Computed properties of Sn2Ge3Se2Te3 (R-3m)

The starting structure is that of GeTe (Fm-3m), with 2/5 of the Te replaced by Se and 2/5 of the Ge replaced by Sn in one ordered arrangement.

Structure relaxed by r2SCAN in the program VASP. Relaxed separately: PBEsol (VASP) and the machine-learned potential PET-OMat-S.

Computing times, on virtual CPUs of a shared Intel Xeon server
Method | k-points | One run
r2SCAN (VASP) | 9×9×9 | 3.6 min on 8 CPUs
PBEsol (VASP) | 9×9×9 | 2.7 min on 8 CPUs
PET-OMat-S | n/a | under 1 s on 1 CPU
One run is the wall time to compute the 10-atom cell from scratch, at fixed geometry with those k-points, plus any analysis of its bands, orbitals and charges, which differs between methods.

A machine-learned potential finds that this structure, once disturbed, distorts and gains at least 24 meV per atom. The density of states is a broadened average over interpolated bands, and can be 20% or more from the value at the Fermi level itself.

Property | r2SCAN | PBEsol | PET-OMat-S
Formation energy (eV/atom) | −0.126 | −0.201 | −0.189
Volume per atom (Å³) | 26.84 | 25.91 | 27.41
Bulk modulus (GPa) | n/a | n/a | 46
Density of states at E_F (states/eV per atom) | 0.04 | 0.04 | n/a

It has no band gap in r2SCAN.

At 0 K, PET-OMat-S finds it unstable, with imaginary vibration at the zone centre (down to 96i cm⁻¹).

{"space_group": "R-3m (No. 166, hexagonal axes)", "abc_angstrom": [4.227, 4.227, 52.05], "angles": [90, 90, 120], "sites": [["Ge", "6c", 0, 0, 0.3914], ["Ge", "3a", 0, 0, 0], ["Se", "6c", 0, 0, 0.3041], ["Sn", "6c", 0, 0, 0.2044], ["Te", "6c", 0, 0, 0.091], ["Te", "3b", 0, 0, 0.5]]}